Relaxed structures: WMoS4

The amount of Al in WMoS4 was varied, by putting it in place of one Mo atom (site 2 of 2) in cells of 36 and 24 atoms. In each cell the atoms and the lattice relaxed.

WMoS4 (R3m), relaxed in r2SCAN+D3(BJ):
{"group": "R3m", "cell": {"a": 3.17, "c": 74.044}, "sites": [["Mo", "3a", 0, 0, 0.0003], ["Mo", "3a", 0, 0, 0.75], ["S", "3a", 0, 0, 0.0624], ["S", "3a", 0, 0, 0.1043], ["S", "3a", 0, 0, 0.3127], ["S", "3a", 0, 0, 0.3546], ["S", "3a", 0, 0, 0.5626], ["S", "3a", 0, 0, 0.6047], ["S", "3a", 0, 0, 0.8123], ["S", "3a", 0, 0, 0.8544], ["W", "3a", 0, 0, 0.2503], ["W", "3a", 0, 0, 0.5]]}

WMoS4 (R3m), relaxed in rVV10:
{"group": "R3m", "cell": {"a": 3.217, "c": 74.367}, "sites": [["Mo", "3a", 0, 0, 0.25], ["Mo", "3a", 0, 0, 0.9997], ["S", "3a", 0, 0, 0.1453], ["S", "3a", 0, 0, 0.1879], ["S", "3a", 0, 0, 0.3951], ["S", "3a", 0, 0, 0.4376], ["S", "3a", 0, 0, 0.6452], ["S", "3a", 0, 0, 0.6875], ["S", "3a", 0, 0, 0.8955], ["S", "3a", 0, 0, 0.9378], ["W", "3a", 0, 0, 0.5], ["W", "3a", 0, 0, 0.7497]]}

WMoS4 (R3m), relaxed in HSE06+D3(BJ):
{"group": "R3m", "cell": {"a": 3.121, "c": 71.061}, "sites": [["Mo", "3a", 0, 0, 0.25], ["Mo", "3a", 0, 0, 0.9997], ["S", "3a", 0, 0, 0.1446], ["S", "3a", 0, 0, 0.1885], ["S", "3a", 0, 0, 0.3944], ["S", "3a", 0, 0, 0.4383], ["S", "3a", 0, 0, 0.6446], ["S", "3a", 0, 0, 0.6881], ["S", "3a", 0, 0, 0.8949], ["S", "3a", 0, 0, 0.9384], ["W", "3a", 0, 0, 0.4999], ["W", "3a", 0, 0, 0.7497]]}

Al substituting for Mo (site 2 of 2) in WMoS4 (R3m), 16.7% Al, spin-polarized, relaxed in r2SCAN+D3(BJ):
36
Lattice="0 -5.5212 -0.0001 -4.7815 2.7606 0.0003 1.595 -0.9209 -24.4837" pbc="T T T"
S 0.028 -5.506 -22.97
S -1.593 -2.793 -22.97
S -3.214 0.015 -22.97
S -3.186 -1.841 -19.952
S 0.001 -1.841 -19.952
S -1.593 0.919 -19.952
W -1.593 -2.761 -18.4
W -3.187 -0.001 -18.399
W 0.001 -0.001 -18.4
S -3.187 -1.841 -16.848
S 0.001 -1.841 -16.848
S -1.593 0.92 -16.848
S 0 -3.681 -13.796
S -1.593 -0.92 -13.796
S -3.187 1.84 -13.796
W -3.187 -1.841 -12.244
W 0.001 -1.841 -12.244
W -1.593 0.92 -12.244
S 0.001 -3.681 -10.691
S -1.593 -0.921 -10.691
S -3.187 1.84 -10.691
S -1.594 -2.761 -7.651
S 0 0 -7.651
S -3.188 0 -7.65
Mo -3.188 -3.68 -6.103
Mo 0 -3.681 -6.104
Mo -1.593 -0.921 -6.103
S -1.594 -2.761 -4.559
S -3.187 0 -4.558
S 0 0 -4.559
S -1.565 -4.584 -1.568
S -3.188 -1.874 -1.568
S -0.03 -1.823 -1.568
Mo -1.594 -2.761 -0.027
Al -3.188 0 -0.03
Mo 0 0 -0.027

Al substituting for Mo (site 2 of 2) in WMoS4 (R3m), 16.7% Al, spin-polarized, relaxed in rVV10:
36
Lattice="0.0001 -5.6038 -0.0001 -4.8532 2.802 0.0003 1.6189 -0.9347 -24.5832" pbc="T T T"
S 0.026 -5.591 -23.049
S -1.616 -2.831 -23.049
S -3.258 0.013 -23.049
S -3.234 -1.869 -20.047
S 0.001 -1.869 -20.047
S -1.616 0.933 -20.047
W -1.616 -2.803 -18.471
W -3.234 -0.001 -18.471
W 0.002 -0.001 -18.471
S -3.234 -1.869 -16.896
S 0.002 -1.869 -16.897
S -1.616 0.933 -16.896
S 0.001 -3.736 -13.868
S -1.617 -0.934 -13.868
S -3.235 1.868 -13.867
W -3.235 -1.868 -12.291
W 0.001 -1.868 -12.291
W -1.617 0.934 -12.291
S 0.001 -3.736 -10.716
S -1.617 -0.934 -10.716
S -3.235 1.868 -10.716
S -1.618 -2.802 -7.702
S -3.236 0 -7.7
S 0 0 -7.702
Mo -3.236 -3.735 -6.133
Mo -0.001 -3.736 -6.133
Mo -1.617 -0.934 -6.133
S -1.618 -2.802 -4.566
S -3.236 0 -4.565
S 0 0 -4.566
S -1.591 -4.654 -1.59
S -3.236 -1.899 -1.59
S -0.027 -1.852 -1.59
Mo -1.618 -2.802 -0.026
Al -3.235 0 -0.033
Mo 0 0 -0.026

Al substituting for Mo (site 2 of 2) in WMoS4 (R3m), 25% Al, relaxed in r2SCAN+D3(BJ) (doubtful: the cells may differ in a second way, such as a distortion that only some of them made, so their differences needn't come from the stated change):
24
Lattice="-1.5902 2.7544 0 1.5902 2.7544 0 0 -1.8363 -49.1655" pbc="T T T"
S -0.147 1.918 -47.619
S -0.147 0.081 -44.566
W -0.147 1.918 -43.011
S -0.147 0.081 -41.456
S -0.147 3.754 -38.398
W -0.147 0.081 -36.843
S -0.147 3.754 -35.289
S -0.147 1.918 -32.286
Mo -0.147 3.754 -30.741
S -0.147 1.918 -29.191
S -0.147 0.081 -26.094
Al -0.147 3.754 -24.603
S -0.147 1.918 -23.117
S -0.147 3.754 -19.983
W -0.147 0.081 -18.428
S -0.147 3.754 -16.876
S -0.147 1.918 -13.844
W -0.147 3.754 -12.289
S -0.147 1.918 -10.735
S -0.147 0.081 -7.688
Mo -0.147 1.918 -6.139
S 1.443 2.836 -4.59
S -0.147 3.754 -1.552
Mo 1.443 2.836 -0.002

Al substituting for Mo (site 2 of 2) in WMoS4 (R3m), 25% Al, relaxed in rVV10 (doubtful: the cells may differ in a second way, such as a distortion that only some of them made, so their differences needn't come from the stated change):
24
Lattice="-1.6138 2.7951 0 1.6138 2.7951 0 0 -1.8634 -49.3911" pbc="T T T"
S -0.149 1.946 -47.825
S -0.149 0.083 -44.78
W -0.149 1.946 -43.2
S -0.149 0.083 -41.622
S -0.149 3.809 -38.579
W -0.149 0.083 -37
S -0.149 3.809 -35.422
S -0.149 1.946 -32.433
Mo -0.149 3.809 -30.865
S -0.149 1.946 -29.293
S -0.149 0.083 -26.219
Al -0.149 3.809 -24.715
S -0.149 1.946 -23.211
S -0.149 3.809 -20.099
W -0.149 0.083 -18.521
S -0.149 3.809 -16.946
S -0.149 1.946 -13.938
W -0.149 3.809 -12.359
S -0.149 1.946 -10.781
S -0.149 0.083 -7.753
Mo -0.149 1.946 -6.18
S 1.465 2.878 -4.609
S -0.149 3.809 -1.578
Mo 1.465 2.878 -0.005

Al substituting for Mo (site 2 of 2) in WMoS4 (R3m), 25% Al, relaxed in HSE06+D3(BJ) (doubtful: the cells may differ in a second way, such as a distortion that only some of them made, so their differences needn't come from the stated change):
24
Lattice="-1.5657 2.7118 0 1.5657 2.7118 0 0 -1.8079 -47.3301" pbc="T T T"
Mo 1.421 0.984 -47.317
S -0.145 1.888 -45.776
S -0.145 0.08 -42.983
W -0.145 1.888 -41.427
S -0.145 0.08 -39.873
S -0.145 3.696 -37.083
W -0.145 0.08 -35.528
S -0.145 3.696 -33.974
S -0.145 1.888 -31.204
Mo -0.145 3.696 -29.665
S -0.145 1.888 -28.121
S -0.145 0.08 -25.171
Al -0.145 3.696 -23.684
S -0.145 1.888 -22.193
S -0.145 3.696 -19.244
W -0.145 0.08 -17.688
S -0.145 3.696 -16.136
S -0.145 1.888 -13.339
W -0.145 3.696 -11.784
S -0.145 1.888 -10.229
S -0.145 0.08 -7.416
Mo -0.145 1.888 -5.873
S 1.421 2.792 -4.332
S -0.145 3.696 -1.529
